Relaxed structures: Pb2GeSn

Biaxial strain was applied to Pb2GeSn in the (0001) plane. Positive strain is tensile. The atoms and the rest of the lattice relaxed, so that the only stress is the imposed one.

Pb2GeSn (P3m1), relaxed in AM05 (VASP):
{"group": "P3m1", "cell": {"a": 4.615, "c": 15.288}, "sites": [["Ge", "1a", 0, 0, 0.9138], ["Ge", "1b", "1/3", "2/3", 0.1505], ["Pb", "1a", 0, 0, 0.0937], ["Pb", "1b", "1/3", "2/3", 0.3319], ["Pb", "1c", "2/3", "1/3", 0.6599], ["Pb", "1c", "2/3", "1/3", 0.8577], ["Sn", "1a", 0, 0, 0.4045], ["Sn", "1a", 0, 0, 0.5879]]}

Pb2GeSn (P3m1), relaxed in HSE03 (our DFT code):
{"group": "P3m1", "cell": {"a": 4.623, "c": 15.259}, "sites": [["Ge", "1a", 0, 0, 0.9138], ["Ge", "1b", "1/3", "2/3", 0.1501], ["Pb", "1a", 0, 0, 0.094], ["Pb", "1b", "1/3", "2/3", 0.3315], ["Pb", "1c", "2/3", "1/3", 0.6601], ["Pb", "1c", "2/3", "1/3", 0.8584], ["Sn", "1a", 0, 0, 0.4039], ["Sn", "1a", 0, 0, 0.5882]]}

Pb2GeSn (P3m1), -0.8% biaxial strain in the (0001) plane, relaxed in r2SCAN (our DFT code):
{"group": "P3m1", "cell": {"a": 4.578, "c": 15.358}, "sites": [["Ge", "1a", 0, 0, 0.9147], ["Ge", "1b", "1/3", "2/3", 0.1507], ["Pb", "1a", 0, 0, 0.0934], ["Pb", "1b", "1/3", "2/3", 0.3305], ["Pb", "1c", "2/3", "1/3", 0.6608], ["Pb", "1c", "2/3", "1/3", 0.8581], ["Sn", "1a", 0, 0, 0.4046], ["Sn", "1a", 0, 0, 0.5872]]}

Pb2GeSn (P3m1), -0.8% biaxial strain in the (0001) plane, relaxed in PBEsol (our DFT code):
{"group": "P3m1", "cell": {"a": 4.554, "c": 15.302}, "sites": [["Ge", "1a", 0, 0, 0.9147], ["Ge", "1b", "1/3", "2/3", 0.1503], ["Pb", "1a", 0, 0, 0.0932], ["Pb", "1b", "1/3", "2/3", 0.3302], ["Pb", "1c", "2/3", "1/3", 0.6613], ["Pb", "1c", "2/3", "1/3", 0.8583], ["Sn", "1a", 0, 0, 0.4048], ["Sn", "1a", 0, 0, 0.5872]]}

Pb2GeSn (P3m1), -0.8% biaxial strain in the (0001) plane, relaxed in HSE06 (our DFT code):
{"group": "P3m1", "cell": {"a": 4.574, "c": 15.284}, "sites": [["Ge", "1a", 0, 0, 0.9142], ["Ge", "1b", "1/3", "2/3", 0.1504], ["Pb", "1a", 0, 0, 0.0936], ["Pb", "1b", "1/3", "2/3", 0.3307], ["Pb", "1c", "2/3", "1/3", 0.661], ["Pb", "1c", "2/3", "1/3", 0.8581], ["Sn", "1a", 0, 0, 0.4043], ["Sn", "1a", 0, 0, 0.5877]]}

Pb2GeSn (P3m1), -0.8% biaxial strain in the (0001) plane, relaxed in HSE03 (our DFT code):
{"group": "P3m1", "cell": {"a": 4.586, "c": 15.316}, "sites": [["Ge", "1a", 0, 0, 0.9142], ["Ge", "1b", "1/3", "2/3", 0.1504], ["Pb", "1a", 0, 0, 0.0936], ["Pb", "1b", "1/3", "2/3", 0.3307], ["Pb", "1c", "2/3", "1/3", 0.6608], ["Pb", "1c", "2/3", "1/3", 0.8582], ["Sn", "1a", 0, 0, 0.4043], ["Sn", "1a", 0, 0, 0.5877]]}

Pb2GeSn (P3m1), -1.6% biaxial strain in the (0001) plane, relaxed in r2SCAN (our DFT code):
{"group": "P3m1", "cell": {"a": 4.541, "c": 15.426}, "sites": [["Ge", "1a", 0, 0, 0.9152], ["Ge", "1b", "1/3", "2/3", 0.1509], ["Pb", "1a", 0, 0, 0.093], ["Pb", "1b", "1/3", "2/3", 0.3297], ["Pb", "1c", "2/3", "1/3", 0.6616], ["Pb", "1c", "2/3", "1/3", 0.8579], ["Sn", "1a", 0, 0, 0.4051], ["Sn", "1a", 0, 0, 0.5866]]}

Pb2GeSn (P3m1), -1.6% biaxial strain in the (0001) plane, relaxed in PBEsol (our DFT code):
{"group": "P3m1", "cell": {"a": 4.517, "c": 15.378}, "sites": [["Ge", "1a", 0, 0, 0.9152], ["Ge", "1b", "1/3", "2/3", 0.1507], ["Pb", "1a", 0, 0, 0.0928], ["Pb", "1b", "1/3", "2/3", 0.3295], ["Pb", "1c", "2/3", "1/3", 0.6621], ["Pb", "1c", "2/3", "1/3", 0.8579], ["Sn", "1a", 0, 0, 0.4053], ["Sn", "1a", 0, 0, 0.5865]]}

Pb2GeSn (P3m1), -1.6% biaxial strain in the (0001) plane, relaxed in HSE06 (our DFT code):
{"group": "P3m1", "cell": {"a": 4.537, "c": 15.341}, "sites": [["Ge", "1a", 0, 0, 0.9147], ["Ge", "1b", "1/3", "2/3", 0.1507], ["Pb", "1a", 0, 0, 0.0932], ["Pb", "1b", "1/3", "2/3", 0.33], ["Pb", "1c", "2/3", "1/3", 0.6617], ["Pb", "1c", "2/3", "1/3", 0.8578], ["Sn", "1a", 0, 0, 0.4048], ["Sn", "1a", 0, 0, 0.5872]]}

Pb2GeSn (P3m1), -1.6% biaxial strain in the (0001) plane, relaxed in HSE03 (our DFT code):
{"group": "P3m1", "cell": {"a": 4.549, "c": 15.375}, "sites": [["Ge", "1a", 0, 0, 0.9147], ["Ge", "1b", "1/3", "2/3", 0.1507], ["Pb", "1a", 0, 0, 0.0932], ["Pb", "1b", "1/3", "2/3", 0.3301], ["Pb", "1c", "2/3", "1/3", 0.6615], ["Pb", "1c", "2/3", "1/3", 0.8579], ["Sn", "1a", 0, 0, 0.4048], ["Sn", "1a", 0, 0, 0.5872]]}

Pb2GeSn (P3m1), -2.4% biaxial strain in the (0001) plane, relaxed in r2SCAN (our DFT code):
{"group": "P3m1", "cell": {"a": 4.504, "c": 15.493}, "sites": [["Ge", "1a", 0, 0, 0.9157], ["Ge", "1b", "1/3", "2/3", 0.1512], ["Pb", "1a", 0, 0, 0.0926], ["Pb", "1b", "1/3", "2/3", 0.329], ["Pb", "1c", "2/3", "1/3", 0.6623], ["Pb", "1c", "2/3", "1/3", 0.8576], ["Sn", "1a", 0, 0, 0.4055], ["Sn", "1a", 0, 0, 0.586]]}

Pb2GeSn (P3m1), -2.4% biaxial strain in the (0001) plane, relaxed in PBEsol (our DFT code):
{"group": "P3m1", "cell": {"a": 4.48, "c": 15.457}, "sites": [["Ge", "1a", 0, 0, 0.9158], ["Ge", "1b", "1/3", "2/3", 0.1511], ["Pb", "1a", 0, 0, 0.0923], ["Pb", "1b", "1/3", "2/3", 0.3287], ["Pb", "1c", "2/3", "1/3", 0.6629], ["Pb", "1c", "2/3", "1/3", 0.8576], ["Sn", "1a", 0, 0, 0.4058], ["Sn", "1a", 0, 0, 0.5859]]}

Pb2GeSn (P3m1), -2.4% biaxial strain in the (0001) plane, relaxed in AM05 (VASP):
{"group": "P3m1", "cell": {"a": 4.504, "c": 15.495}, "sites": [["Ge", "1a", 0, 0, 0.9153], ["Ge", "1b", "1/3", "2/3", 0.1515], ["Pb", "1a", 0, 0, 0.0924], ["Pb", "1b", "1/3", "2/3", 0.3298], ["Pb", "1c", "2/3", "1/3", 0.6622], ["Pb", "1c", "2/3", "1/3", 0.8567], ["Sn", "1a", 0, 0, 0.406], ["Sn", "1a", 0, 0, 0.5862]]}

Pb2GeSn (P3m1), -2.4% biaxial strain in the (0001) plane, relaxed in HSE06 (our DFT code):
{"group": "P3m1", "cell": {"a": 4.5, "c": 15.4}, "sites": [["Ge", "1a", 0, 0, 0.9151], ["Ge", "1b", "1/3", "2/3", 0.151], ["Pb", "1a", 0, 0, 0.0928], ["Pb", "1b", "1/3", "2/3", 0.3293], ["Pb", "1c", "2/3", "1/3", 0.6624], ["Pb", "1c", "2/3", "1/3", 0.8575], ["Sn", "1a", 0, 0, 0.4052], ["Sn", "1a", 0, 0, 0.5867]]}

Pb2GeSn (P3m1), -2.4% biaxial strain in the (0001) plane, relaxed in HSE03 (our DFT code):
{"group": "P3m1", "cell": {"a": 4.512, "c": 15.438}, "sites": [["Ge", "1a", 0, 0, 0.9151], ["Ge", "1b", "1/3", "2/3", 0.1509], ["Pb", "1a", 0, 0, 0.0928], ["Pb", "1b", "1/3", "2/3", 0.3294], ["Pb", "1c", "2/3", "1/3", 0.6623], ["Pb", "1c", "2/3", "1/3", 0.8576], ["Sn", "1a", 0, 0, 0.4052], ["Sn", "1a", 0, 0, 0.5866]]}

Pb2GeSn (P3m1), -2.4% biaxial strain in the (0001) plane, relaxed in LDA (CP2K):
{"group": "P3m1", "cell": {"a": 4.37, "c": 14.98}, "sites": [["Ge", "1a", 0, 0, 0.9147], ["Ge", "1b", "1/3", "2/3", 0.1513], ["Pb", "1a", 0, 0, 0.0922], ["Pb", "1b", "1/3", "2/3", 0.3301], ["Pb", "1c", "2/3", "1/3", 0.6626], ["Pb", "1c", "2/3", "1/3", 0.8562], ["Sn", "1a", 0, 0, 0.4052], ["Sn", "1a", 0, 0, 0.5878]]}

Pb2GeSn (P3m1), -2.4% biaxial strain in the (0001) plane, other dimensions held, relaxed in r2SCAN (our DFT code):
{"group": "P3m1", "cell": {"a": 4.504, "c": 15.287}, "sites": [["Ge", "1a", 0, 0, 0.9151], ["Ge", "1b", "1/3", "2/3", 0.1507], ["Pb", "1a", 0, 0, 0.0929], ["Pb", "1b", "1/3", "2/3", 0.3294], ["Pb", "1c", "2/3", "1/3", 0.6621], ["Pb", "1c", "2/3", "1/3", 0.8579], ["Sn", "1a", 0, 0, 0.4051], ["Sn", "1a", 0, 0, 0.5868]]}

Pb2GeSn (P3m1), -2.4% biaxial strain in the (0001) plane, other dimensions held, relaxed in PBEsol (our DFT code):
{"group": "P3m1", "cell": {"a": 4.48, "c": 15.229}, "sites": [["Ge", "1a", 0, 0, 0.915], ["Ge", "1b", "1/3", "2/3", 0.1504], ["Pb", "1a", 0, 0, 0.0927], ["Pb", "1b", "1/3", "2/3", 0.3292], ["Pb", "1c", "2/3", "1/3", 0.6626], ["Pb", "1c", "2/3", "1/3", 0.858], ["Sn", "1a", 0, 0, 0.4053], ["Sn", "1a", 0, 0, 0.5868]]}

Pb2GeSn (P3m1), -2.4% biaxial strain in the (0001) plane, other dimensions held, relaxed in HSE06 (our DFT code):
{"group": "P3m1", "cell": {"a": 4.5, "c": 15.223}, "sites": [["Ge", "1a", 0, 0, 0.9146], ["Ge", "1b", "1/3", "2/3", 0.1505], ["Pb", "1a", 0, 0, 0.0931], ["Pb", "1b", "1/3", "2/3", 0.3296], ["Pb", "1c", "2/3", "1/3", 0.6622], ["Pb", "1c", "2/3", "1/3", 0.8579], ["Sn", "1a", 0, 0, 0.4048], ["Sn", "1a", 0, 0, 0.5873]]}

Pb2GeSn (P3m1), -2.4% biaxial strain in the (0001) plane, other dimensions held, relaxed in HSE03 (our DFT code):
{"group": "P3m1", "cell": {"a": 4.512, "c": 15.257}, "sites": [["Ge", "1a", 0, 0, 0.9146], ["Ge", "1b", "1/3", "2/3", 0.1504], ["Pb", "1a", 0, 0, 0.0932], ["Pb", "1b", "1/3", "2/3", 0.3297], ["Pb", "1c", "2/3", "1/3", 0.6621], ["Pb", "1c", "2/3", "1/3", 0.858], ["Sn", "1a", 0, 0, 0.4048], ["Sn", "1a", 0, 0, 0.5873]]}
